Tetragonal Rb2PdBr4Cl2 from first principles

The starting structure is a calculated one from the Alexandria database (agm004565249).

How was it computed?
The geometry is from HSE06 (our DFT code, 420 eV cutoff) under symmetry constraints. Values from r2SCAN (our DFT code), the machine-learned potential PET-OMAD-S and r2SCAN+rVV10 (our DFT code) follow a separate relaxation.

Computing times, on virtual CPUs of a shared AMD EPYC server
Method | k-points | One run
HSE06 (our DFT code) | 5×5×5 | 66 s on 4 CPUs
HSE06 (VASP) | 2×2×2 | not given
r2SCAN (our DFT code) | 5×5×5 | 56 s on 1 CPU
r2SCAN+rVV10 (our DFT code) | 5×5×5 | 39 s on 1 CPU
TASK (VASP) | 5×5×5 | not given
sX-LDA (VASP) | 2×2×2 | not given
PET-OMAD-S | n/a | under 1 s on 1 CPU
One run is the wall time to compute the 9-atom cell from scratch, at fixed geometry with those k-points, plus any analysis of its bands, orbitals and charges, which differs between methods. Semilocal runs correct the energies, forces and stresses of HSE06 (VASP) and sX-LDA (VASP) for a coarse k-mesh, and a single run's time leaves them out.

The formation energy's elemental references include the Br2 molecule.

Where are the atoms?
The crystal is tetragonal (I4/mmm). Its primitive cell in extended XYZ format, in Å:
9
Lattice="-3.6941 3.6941 5.2641 3.6941 -3.6941 5.2641 3.6941 3.6941 -5.2641" pbc="T T T"
Cl 0 0 2.319
Cl 0 0 8.209
Br 1.746 1.746 0
Br 1.948 1.948 5.264
Br 1.948 -1.948 5.264
Br -1.948 1.948 5.264
Rb 0 3.694 2.632
Rb 3.694 0 2.632
Pd 0 0 0

Pd has 4 Br at 2.47 and 2 Cl at 2.32 Å.

What does the calculation predict?
Property | HSE06 | r2SCAN | PET-OMAD-S | r2SCAN+rVV10
Band gap (eV) | 1.58 | 0.64 | n/a | 0.50
Formation energy (eV/atom) | −1.181 | −1.323 | −1.154 | −1.403
Volume per atom (Å³) | 31.93 | 30.56 | 29.36 | 29.07
Bulk modulus (GPa) | n/a | n/a | 13 | n/a
Harmonic-mean electron mass (m_e) | n/a | 0.551 | n/a | 0.479
Shear modulus (GPa) | n/a | n/a | 7 | n/a

In HSE06 the gap is indirect; the valence edge is mainly Br p; the conduction edge is mainly Pd d and Br p. TASK in the program VASP disagrees on the harmonic-mean electron mass, giving 0.837 m_e.

What is known of its stability?
At 0 K, PBEsol in the program GPAW finds no imaginary vibration at the zone centre.